Crystal record: ZnNS3 (C2/m)

This crystal was modelled from ZnNTe3 (C2/m; itself made from ZnPS3 by substitution) by replacing Te by S.

Quantum ESPRESSO relaxed the cell in PBE+D3(BJ), with GBRV 1.5 ultrasoft PBE pseudopotentials, cutoffs of 45 Ry for the orbitals and 360 Ry for the density, and Gaussian smearing of 0.1 eV.

Computing times, on virtual CPUs of a shared server
Method | k-points | One run
PBE+D3(BJ) (Quantum ESPRESSO) | 7×7×6 | 2.2 min on 8 CPUs
One run is the wall time to compute the 10-atom cell from scratch, at fixed geometry with those k-points, plus any analysis of its bands, orbitals and charges, which differs between methods.

A machine-learned potential finds that this structure, once disturbed, distorts and gains at least 54 meV per atom. The density of states is a broadened average over interpolated bands, and can be 20% or more from the value at the Fermi level itself. The orbitals' densities at the program's own Fermi level add up to more than the PBE+D3(BJ) density of states. Two such values in three are over 10% too low, and some by half. The formation energy's elemental references include the S8 molecule.

The crystal is monoclinic, C2/m (No. 12), with a = 5.592 Å, b = 9.665 Å, c = 6.540 Å, β = 108.8°. Its sites are N 4i (0.081, 0, 0.212); Zn 4g (0, 0.333, 0); S 8j (0.247, 0.151, 0.254), 4i (0.208, 0, 0.749).

Method | Formation energy (eV/atom) | Volume per atom (Å³) | Density of states at E_F (states/eV per atom)
PBE+D3(BJ) | 0.071 | 16.73 | 0.15

It has no band gap in PBE+D3(BJ), and the states at the Fermi level are mainly S p. Local-orbital LDA in the program CP2K disagrees on the formation energy, giving −0.089 eV/atom.

In PBE+D3(BJ) it is unstable against its elements.